Relaxed structures: HfO2

In HfO2, every Hf atom was replaced by Ti or Zr. Each began in the structure of HfO2, and the atoms and the lattice relaxed within its symmetry.

HfO2 (P21/c), relaxed in r2SCAN+rVV10:
{"group": "P2_1/c", "cell": {"a": 5.09, "b": 5.184, "c": 5.26, "beta": 99.27}, "sites": [["Hf", "4e", 0.2233, 0.0414, 0.2917], ["O", "4e", 0.0535, 0.7414, 0.5195], ["O", "4e", 0.4261, 0.1588, 0.6625]]}

TiO2 (P21/c), relaxed in r2SCAN+rVV10:
{"group": "P2_1/c", "cell": {"a": 4.785, "b": 4.862, "c": 5.016, "beta": 99.76}, "sites": [["O", "4e", 0.0558, 0.7417, 0.5325], ["O", "4e", 0.4347, 0.174, 0.6516], ["Ti", "4e", 0.2222, 0.0535, 0.2864]]}

ZrO2 (P21/c), relaxed in r2SCAN+rVV10:
{"group": "P2_1/c", "cell": {"a": 5.129, "b": 5.232, "c": 5.293, "beta": 99.15}, "sites": [["O", "4e", 0.0521, 0.7417, 0.5198], ["O", "4e", 0.4262, 0.1576, 0.6636], ["Zr", "4e", 0.2233, 0.0414, 0.2902]]}

TiO2 (P21/c), held on the lattice of HfO2, relaxed in r2SCAN:
{"group": "P2_1/c", "cell": {"a": 5.114, "b": 5.181, "c": 5.295, "beta": 99.47}, "sites": [["O", "4e", 0.0212, 0.2006, 0.8898], ["O", "4e", 0.4783, 0.2004, 0.6102], ["Ti", "4e", 0.2499, 0.0865, 0.2501]]}

TiO2 (P21/c), held on the lattice of HfO2, relaxed in PBEsol:
{"group": "P2_1/c", "cell": {"a": 5.096, "b": 5.177, "c": 5.271, "beta": 99.62}, "sites": [["O", "4e", 0.0209, 0.1996, 0.8905], ["O", "4e", 0.4786, 0.1994, 0.6096], ["Ti", "4e", 0.2499, 0.0864, 0.2501]]}

TiO2 (P21/c), held on the lattice of HfO2, relaxed in r2SCAN+rVV10:
{"group": "P2_1/c", "cell": {"a": 5.09, "b": 5.184, "c": 5.26, "beta": 99.27}, "sites": [["O", "4e", 0.0194, 0.2024, 0.8919], ["O", "4e", 0.4798, 0.2021, 0.6083], ["Ti", "4e", 0.2498, 0.0845, 0.2502]]}
